SnHg3Se4 (I-42m)

The starting structure is a calculated one from the Open Quantum Materials Database.

Structure relaxed by r2SCAN in our DFT code. Also run on that structure: the hybrid HSE06 (our DFT code). Relaxed separately: PBEsol (our DFT code) and the machine-learned potential PET-OMAD-S.

Computing times, on virtual CPUs of a shared AMD EPYC server
Method | k-points | One run
r2SCAN (our DFT code) | 6×6×6 | 1.9 min on 1 CPU
r2SCAN (VASP) | 6×6×6 | not given
PBEsol (our DFT code) | 6×6×6 | 62 s on 1 CPU
rMS-RPBEl (VASP) | 6×6×6 | not given
r2SCAN+D3(BJ)-ATM+SOC (our DFT code) | 6×6×6 | 2.1 min on 2 CPUs
HSE06 (our DFT code) | 3×3×3 | 60 s on 2 CPUs
PET-OMAD-S | n/a | under 1 s on 1 CPU
One run is the wall time to compute the 8-atom cell from scratch, at fixed geometry with those k-points, plus any analysis of its bands, orbitals and charges, which differs between methods. Semilocal runs correct the energies, forces and stresses of HSE06 (our DFT code) for a coarse k-mesh, and a single run's time leaves them out.

Spin-orbit coupling is left out of the properties listed below, though the crystal holds Hg. The HSE06 k-mesh is coarse, which can put its gap about 0.1 eV off.

Tetragonal, I-42m (No. 121), with a = 6.329 Å, c = 12.601 Å
Se 8i (0.262, 0.262, 0.3694)
Sn 2b (0, 0, 1/2)
Hg 2a (0, 0, 0), 4d (0, 1/2, 1/4)

Sn has 4 Se at 2.87 Å; Hg has 4 Se at 2.69 to 2.70 Å.

Band gap (eV): r2SCAN gives 0.29, HSE06 gives 0.68, PBEsol gives 0.05
Formation energy (eV/atom): r2SCAN gives −0.204, PBEsol gives −0.169, PET-OMAD-S gives −0.177
Volume per atom (Å³): r2SCAN gives 31.55, PBEsol gives 30.75, PET-OMAD-S gives 30.73
Harmonic-mean electron mass (m_e): HSE06 gives 0.245
Harmonic-mean hole mass (m_e): HSE06 gives 0.71
Highest TO phonon at Γ (cm⁻¹): PBEsol gives 159, PET-OMAD-S gives 161

At 0 K, PBEsol finds it unstable against strain, though local-orbital WC in the program SIESTA finds no imaginary vibration at the zone centre.